Relaxed structures: Sn2Te

In Sn2Te, a fraction x of the Sn atoms was replaced by Ge. Every composition used one cell of 12 atoms with 8 of these sites, and the atoms and the lattice relaxed.

Sn2Te (P21/m), relaxed in rVV10 (our DFT code):
{"group": "P2_1/m", "cell": {"a": 4.811, "b": 4.503, "c": 10.762, "beta": 102.85}, "sites": [["Sn", "2e", 0.0408, 0.25, 0.0836], ["Sn", "2e", 0.3814, 0.75, 0.7601], ["Te", "2e", 0.295, 0.25, 0.5885]]}

Sn2Te (P21/m), relaxed in r2SCAN+rVV10 (our DFT code):
{"group": "P2_1/m", "cell": {"a": 4.688, "b": 4.384, "c": 10.814, "beta": 102.52}, "sites": [["Sn", "2e", 0.041, 0.25, 0.0817], ["Sn", "2e", 0.3827, 0.75, 0.766], ["Te", "2e", 0.2989, 0.25, 0.5995]]}

Sn2Te (P21/m), relaxed in optB88-vdW (CP2K):
{"group": "P2_1/m", "cell": {"a": 4.817, "b": 4.484, "c": 10.967, "beta": 102.6}, "sites": [["Sn", "2e", 0.0404, 0.25, 0.0823], ["Sn", "2e", 0.3829, 0.75, 0.763], ["Te", "2e", 0.2983, 0.25, 0.5944]]}

Sn5Ge3Te4 (Cm), relaxed in r2SCAN+rVV10 (our DFT code):
{"group": "Cm", "cell": {"a": 8.962, "b": 8.542, "c": 10.479, "beta": 102.31}, "sites": [["Ge", "2a", 0.0662, 0.5, 0.7638], ["Ge", "4b", 0.183, 0.2463, 0.2339], ["Sn", "2a", 0.0671, 0, 0.7674], ["Sn", "2a", 0.3428, 0.5, 0.9189], ["Sn", "2a", 0.3666, 0, 0.9184], ["Sn", "4b", 0.3975, 0.2496, 0.0911], ["Te", "2a", 0.2218, 0, 0.394], ["Te", "2a", 0.2226, 0.5, 0.3881], ["Te", "4b", 0.026, 0.261, 0.5996]]}

Sn5Ge3Te4 (Cm), relaxed in SCAN+rVV10 (VASP):
{"group": "Cm", "cell": {"a": 8.948, "b": 8.572, "c": 10.362, "beta": 102.43}, "sites": [["Ge", "2a", 0.0678, 0.5, 0.7603], ["Ge", "4b", 0.1818, 0.2452, 0.2369], ["Sn", "2a", 0.0696, 0, 0.766], ["Sn", "2a", 0.345, 0.5, 0.9182], ["Sn", "2a", 0.37, 0, 0.918], ["Sn", "4b", 0.396, 0.2496, 0.0915], ["Te", "2a", 0.2204, 0.5, 0.3921], ["Te", "2a", 0.2215, 0, 0.3996], ["Te", "4b", 0.0251, 0.2605, 0.5944]]}

SnGeTe (P21/m), relaxed in rVV10 (our DFT code):
{"group": "P2_1/m", "cell": {"a": 4.522, "b": 4.369, "c": 10.345, "beta": 102.58}, "sites": [["Ge", "2e", 0.3805, 0.75, 0.7597], ["Sn", "2e", 0.044, 0.25, 0.0894], ["Te", "2e", 0.2961, 0.25, 0.5957]]}

SnGeTe (P21/m), relaxed in r2SCAN+rVV10 (our DFT code):
{"group": "P2_1/m", "cell": {"a": 4.411, "b": 4.234, "c": 10.35, "beta": 102.16}, "sites": [["Ge", "2e", 0.3834, 0.75, 0.7652], ["Sn", "2e", 0.0439, 0.25, 0.088], ["Te", "2e", 0.3035, 0.25, 0.6049]]}

SnGeTe (P21/m), relaxed in optB88-vdW (CP2K):
{"group": "P2_1/m", "cell": {"a": 4.532, "b": 4.355, "c": 10.426, "beta": 102.5}, "sites": [["Ge", "2e", 0.3814, 0.75, 0.7613], ["Sn", "2e", 0.0434, 0.25, 0.0883], ["Te", "2e", 0.2978, 0.25, 0.5974]]}

SnGe7Te4 (Cm), relaxed in r2SCAN+rVV10 (our DFT code):
{"group": "Cm", "cell": {"a": 8.4, "b": 8.07, "c": 10.364, "beta": 101.71}, "sites": [["Ge", "2a", 0.0602, 0, 0.7856], ["Ge", "2a", 0.0822, 0.5, 0.7853], ["Ge", "2a", 0.3573, 0.5, 0.9296], ["Ge", "4b", 0.1777, 0.2499, 0.2112], ["Ge", "4b", 0.3943, 0.2606, 0.0778], ["Sn", "2a", 0.3568, 0, 0.9278], ["Te", "2a", 0.2146, 0.5, 0.3769], ["Te", "2a", 0.2244, 0, 0.3759], ["Te", "4b", 0.0303, 0.2496, 0.6206]]}

SnGe7Te4 (Cm), relaxed in SCAN+rVV10 (VASP):
{"group": "Cm", "cell": {"a": 8.399, "b": 8.117, "c": 10.208, "beta": 102.28}, "sites": [["Ge", "2a", 0.0557, 0, 0.7818], ["Ge", "2a", 0.0799, 0.5, 0.7838], ["Ge", "2a", 0.3568, 0.5, 0.9294], ["Ge", "4b", 0.18, 0.2501, 0.2136], ["Ge", "4b", 0.3949, 0.2602, 0.0788], ["Sn", "2a", 0.3538, 0, 0.9263], ["Te", "2a", 0.2196, 0.5, 0.3826], ["Te", "2a", 0.2289, 0, 0.381], ["Te", "4b", 0.0277, 0.2503, 0.6152]]}

Ge2Te (P21/m), relaxed in rVV10 (our DFT code):
{"group": "P2_1/m", "cell": {"a": 4.23, "b": 4.098, "c": 10.331, "beta": 101.78}, "sites": [["Ge", "2e", 0.036, 0.25, 0.0722], ["Ge", "2e", 0.3937, 0.75, 0.7872], ["Te", "2e", 0.3074, 0.25, 0.6165]]}

Ge2Te (P21/m), relaxed in r2SCAN+rVV10 (our DFT code):
{"group": "P2_1/m", "cell": {"a": 4.126, "b": 3.966, "c": 10.375, "beta": 101.46}, "sites": [["Ge", "2e", 0.0351, 0.25, 0.0704], ["Ge", "2e", 0.3971, 0.75, 0.7939], ["Te", "2e", 0.314, 0.25, 0.6276]]}

Ge2Te (P21/m), relaxed in SCAN+rVV10 (VASP):
{"group": "P2_1/m", "cell": {"a": 4.12, "b": 3.986, "c": 10.172, "beta": 100.36}, "sites": [["Ge", "2e", 0.0194, 0.25, 0.0708], ["Ge", "2e", 0.4191, 0.75, 0.7918], ["Te", "2e", 0.3245, 0.25, 0.6229]]}

Ge2Te (P21/m), relaxed in optB88-vdW (CP2K):
{"group": "P2_1/m", "cell": {"a": 4.229, "b": 4.072, "c": 10.464, "beta": 101.65}, "sites": [["Ge", "2e", 0.0355, 0.75, 0.0714], ["Ge", "2e", 0.3953, 0.25, 0.7899], ["Te", "2e", 0.3109, 0.75, 0.6208]]}
